Relaxed structures: HfTiS4

Hydrostatic pressure was applied to HfTiS4. The atoms and the lattice relaxed at each pressure.

HfTiS4 (P-4m2), at 4 GPa, relaxed in PBE (Quantum ESPRESSO):
{"group": "P-4m2", "cell": {"a": 4.261, "c": 6.187}, "sites": [["Hf", "1a", 0, 0, 0], ["S", "2g", 0, 0.5, 0.2101], ["S", "2g", 0, 0.5, 0.6908], ["Ti", "1c", 0.5, 0.5, 0.5]]}

HfTiS4 (P-4m2), at 8 GPa, relaxed in PBE (Quantum ESPRESSO):
{"group": "P-4m2", "cell": {"a": 4.219, "c": 6.101}, "sites": [["Hf", "1a", 0, 0, 0], ["S", "2g", 0, 0.5, 0.2139], ["S", "2g", 0, 0.5, 0.6936], ["Ti", "1c", 0.5, 0.5, 0.5]]}

HfTiS4 (P-4m2), at 12 GPa, relaxed in PBE (Quantum ESPRESSO):
{"group": "P-4m2", "cell": {"a": 4.181, "c": 6.03}, "sites": [["Hf", "1a", 0, 0, 0], ["S", "2g", 0, 0.5, 0.2168], ["S", "2g", 0, 0.5, 0.6957], ["Ti", "1c", 0.5, 0.5, 0.5]]}

HfTiS4 (P-4m2), at 16 GPa, relaxed in PBE (Quantum ESPRESSO):
{"group": "P-4m2", "cell": {"a": 4.147, "c": 5.969}, "sites": [["Hf", "1a", 0, 0, 0], ["S", "2g", 0, 0.5, 0.2192], ["S", "2g", 0, 0.5, 0.6973], ["Ti", "1c", 0.5, 0.5, 0.5]]}
